Relaxed structures: TiSe2

In a sheet of TiSe2, every Se atom was replaced by S or Te. Each began in the structure of TiSe2, and the atoms and the in-plane lattice relaxed within its symmetry.

A sheet of TiTe2, relaxed in PBEsol (GPAW):
3
Lattice="3.6533 0 0 -1.8266 3.1638 0 0 0 16.3958" pbc="T T F"
Te 1.827 1.055 6.444
Ti 0 0 8.198
Te 0 2.109 9.952

A sheet of TiS2, held on the lattice of TiSe2, relaxed in PBEsol (GPAW):
3
Lattice="3.4621 0 0 -1.731 2.9982 0 0 0 16.2182" pbc="T T F"
S 1.731 0.999 6.73
Ti 0 0 8.109
S 0 1.999 9.488
